Relaxed structures: Co3O4

Biaxial strain was applied to Co3O4 in the (111) plane. Positive strain is tensile. The atoms and the rest of the lattice relaxed, so that the only stress is the imposed one.

Co3O4 (Fd-3m), -0.75% biaxial strain in the (111) plane, spin-polarized, not the ground state, relaxed in PBEsol (VASP):
{"group": "R-3m", "cell": {"a": 5.601, "c": 13.929}, "sites": [["Co", "3b", 0, 0, 0.5], ["Co", "6c", 0, 0, 0.1263], ["Co", "9e", 0, 0.5, 0], ["O", "6c", 0, 0, 0.2625], ["O", "18h", 0.0325, 0.5162, 0.254]]}

Co3O4 (Fd-3m), -1.5% biaxial strain in the (111) plane, spin-polarized, not the ground state, relaxed in PBEsol (VASP):
{"group": "R-3m", "cell": {"a": 5.559, "c": 14.035}, "sites": [["Co", "3b", 0, 0, 0.5], ["Co", "6c", 0, 0, 0.1277], ["Co", "9e", 0, 0.5, 0], ["O", "6c", 0, 0, 0.2626], ["O", "18h", 0.032, 0.516, 0.2539]]}

Co3O4 (Fd-3m), -2.25% biaxial strain in the (111) plane, spin-polarized, not the ground state, relaxed in PBEsol (VASP):
{"group": "R-3m", "cell": {"a": 5.517, "c": 14.144}, "sites": [["Co", "3a", 0, 0, 0], ["Co", "6c", 0, 0, 0.3709], ["Co", "9d", 0, 0.5, 0.5], ["O", "6c", 0, 0, 0.2373], ["O", "18h", 0.0314, 0.5157, 0.7538]]}

Co3O4 (Fd-3m), -2.25% biaxial strain in the (111) plane, other dimensions held, spin-polarized, not the ground state, relaxed in PBEsol (VASP):
{"group": "R-3m", "cell": {"a": 5.517, "c": 13.824}, "sites": [["Co", "3a", 0, 0, 0], ["Co", "6c", 0, 0, 0.3728], ["Co", "9d", 0, 0.5, 0.5], ["O", "6c", 0, 0, 0.238], ["O", "18h", 0.0309, 0.5154, 0.7538]]}
